Relaxed structures from a DFT study of W on Ga's site in GaN (P63mc)

They can include metastable forms and reference structures, such as a clean host or a free molecule. Learned potentials proposed many of the starting structures, and made any amorphous part.

A periodic cell (Ga35N36W, charge +3), relaxed in DD-RSH-CAM:
72
Lattice="9.5516 0 0 4.7758 8.2719 0 0 0 10.3689" pbc="T T T"
Ga 3.26 1.883 0.028
Ga 6.304 1.88 0.028
Ga 4.784 4.598 0.005
Ga 7.897 4.641 0.028
Ga 11.221 4.637 0.028
Ga 6.378 7.272 0.028
Ga 12.74 7.273 0.027
Ga 9.559 7.356 0.019
N 9.553 1.837 1.83
N 3.188 1.84 1.954
N 6.369 1.841 1.954
N 4.779 4.593 1.95
N 7.959 4.595 1.952
N 11.15 4.593 1.953
N 6.37 7.348 1.952
N 12.741 7.347 1.953
N 9.555 7.351 1.959
Ga 1.676 0.871 2.625
Ga 4.779 0.908 2.611
Ga 7.88 0.87 2.627
Ga 3.197 3.681 2.613
Ga 6.361 3.682 2.614
Ga 9.554 3.768 2.626
Ga 4.78 6.42 2.613
Ga 7.973 6.438 2.612
Ga 11.138 6.437 2.611
N 1.597 0.923 4.543
N 7.969 0.923 4.545
N 9.559 3.676 4.544
N 4.784 0.922 4.551
N 3.193 3.68 4.552
N 6.375 3.681 4.552
N 4.785 6.435 4.551
N 7.969 6.437 4.551
N 11.152 6.437 4.55
Ga 3.203 1.85 5.178
Ga 9.558 1.84 5.157
Ga 6.363 1.851 5.179
Ga 4.784 4.598 5.188
Ga 7.954 4.604 5.18
Ga 11.165 4.604 5.179
Ga 6.374 7.341 5.179
Ga 12.745 7.34 5.179
Ga 9.56 7.356 5.187
N 3.189 1.839 7.144
N 6.367 1.839 7.145
N 9.553 1.835 7.142
N 4.779 4.594 7.142
N 7.961 4.596 7.147
N 11.149 4.595 7.144
N 6.372 7.349 7.146
N 12.739 7.346 7.144
N 9.555 7.351 7.141
Ga 1.61 0.911 7.665
Ga 7.945 0.908 7.665
Ga 9.556 3.69 7.664
Ga 4.779 0.91 7.759
Ga 3.194 3.679 7.762
Ga 6.365 3.68 7.763
Ga 4.78 6.425 7.763
Ga 7.972 6.437 7.76
Ga 11.139 6.436 7.759
N 4.782 0.915 9.725
N 3.193 3.68 9.725
N 6.379 3.679 9.726
N 4.785 6.44 9.726
N 7.975 6.44 9.724
N 11.144 6.438 9.725
N 1.545 0.967 9.755
N 8.013 0.95 9.755
N 9.569 3.607 9.756
W 9.552 1.836 10.342

A periodic cell (Ga35N36W, charge +2, net moment 1 μB), relaxed in DD-RSH-CAM:
72
Lattice="9.5516 0 0 4.7758 8.2719 0 0 0 10.3689" pbc="T T T"
Ga 3.244 1.874 0.027
Ga 6.31 1.873 0.026
Ga 4.791 4.605 0.004
Ga 7.93 4.631 0.015
Ga 11.2 4.626 0.024
Ga 6.387 7.304 0.015
Ga 12.734 7.285 0.024
Ga 9.562 7.358 0.013
N 9.545 1.827 1.882
N 7.962 4.593 1.948
N 6.371 7.348 1.948
N 3.182 1.838 1.962
N 6.363 1.839 1.961
N 4.779 4.594 1.951
N 11.144 4.587 1.96
N 12.736 7.342 1.958
N 9.555 7.351 1.956
Ga 1.63 0.888 2.613
Ga 4.773 0.911 2.609
Ga 7.907 0.884 2.619
Ga 3.193 3.679 2.607
Ga 6.364 3.68 2.605
Ga 9.548 3.715 2.612
Ga 4.78 6.424 2.604
Ga 7.97 6.435 2.602
Ga 11.137 6.429 2.607
N 1.595 0.924 4.548
N 7.969 0.922 4.55
N 3.195 3.681 4.55
N 6.376 3.681 4.55
N 9.559 3.674 4.548
N 4.785 6.436 4.549
N 7.969 6.437 4.546
N 4.784 0.922 4.552
N 11.151 6.437 4.55
Ga 3.198 1.848 5.177
Ga 6.366 1.848 5.18
Ga 9.557 1.839 5.175
Ga 4.784 4.599 5.186
Ga 7.959 4.603 5.178
Ga 11.161 4.601 5.177
Ga 6.376 7.346 5.177
Ga 12.744 7.344 5.179
Ga 9.56 7.356 5.185
N 3.192 1.841 7.137
N 6.368 1.84 7.144
N 4.781 4.595 7.142
N 7.96 4.598 7.138
N 11.153 4.596 7.136
N 6.373 7.348 7.138
N 12.739 7.347 7.143
N 9.557 7.353 7.14
N 9.551 1.833 7.161
Ga 1.617 0.909 7.698
Ga 7.941 0.905 7.701
Ga 9.558 3.697 7.697
Ga 4.777 0.915 7.764
Ga 3.193 3.68 7.769
Ga 6.369 3.681 7.767
Ga 4.782 6.429 7.766
Ga 7.97 6.436 7.759
Ga 11.142 6.433 7.763
N 4.78 0.919 9.727
N 1.6 0.968 9.723
N 3.201 3.687 9.731
N 6.386 3.683 9.728
N 9.594 3.651 9.715
N 4.79 6.448 9.727
N 7.977 6.441 9.721
N 11.144 6.435 9.726
N 7.954 0.921 9.769
W 9.54 1.825 10.313

A periodic cell (Ga35N36W, charge +1, net moment 2 μB), relaxed in DD-RSH-CAM:
72
Lattice="9.5516 0 0 4.7758 8.2719 0 0 0 10.3689" pbc="T T T"
Ga 3.228 1.852 0.016
Ga 6.332 1.851 0.017
Ga 4.785 4.599 0
Ga 7.941 4.63 0.014
Ga 11.179 4.624 0.015
Ga 6.39 7.316 0.014
Ga 12.729 7.312 0.016
Ga 9.559 7.356 0.004
N 9.553 1.835 1.94
N 3.187 1.837 1.96
N 6.37 1.837 1.96
N 4.779 4.594 1.951
N 7.963 4.595 1.958
N 11.147 4.593 1.959
N 12.738 7.349 1.96
N 6.372 7.351 1.958
N 9.555 7.351 1.953
Ga 1.61 0.91 2.608
Ga 4.779 0.913 2.6
Ga 7.947 0.908 2.61
Ga 3.192 3.678 2.598
Ga 6.368 3.678 2.598
Ga 9.555 3.692 2.608
Ga 4.78 6.428 2.597
Ga 7.968 6.435 2.6
Ga 11.142 6.434 2.6
N 4.784 0.92 4.547
N 3.195 3.681 4.546
N 6.375 3.681 4.546
N 4.785 6.435 4.546
N 7.97 6.438 4.547
N 11.151 6.437 4.547
N 1.597 0.924 4.557
N 7.97 0.923 4.558
N 9.56 3.675 4.557
Ga 3.197 1.846 5.176
Ga 6.369 1.846 5.177
Ga 9.559 1.841 5.194
Ga 4.784 4.599 5.186
Ga 7.961 4.601 5.178
Ga 11.158 4.601 5.177
Ga 6.375 7.349 5.178
Ga 12.744 7.347 5.177
Ga 9.56 7.356 5.184
N 3.193 1.841 7.131
N 6.362 1.842 7.132
N 4.78 4.594 7.142
N 7.957 4.598 7.134
N 11.154 4.597 7.132
N 6.371 7.344 7.134
N 12.739 7.341 7.132
N 9.555 7.352 7.14
N 9.553 1.835 7.185
Ga 1.624 0.903 7.73
Ga 7.932 0.9 7.727
Ga 9.556 3.707 7.73
Ga 4.778 0.917 7.766
Ga 3.19 3.677 7.772
Ga 6.369 3.677 7.772
Ga 4.78 6.431 7.772
Ga 7.965 6.434 7.767
Ga 11.146 6.432 7.766
N 1.644 0.9 9.716
N 4.781 0.918 9.725
N 7.916 0.892 9.716
N 3.192 3.679 9.731
N 6.381 3.678 9.732
N 9.562 3.728 9.716
N 4.785 6.442 9.732
N 7.973 6.439 9.723
N 11.146 6.436 9.725
W 9.55 1.835 10.282
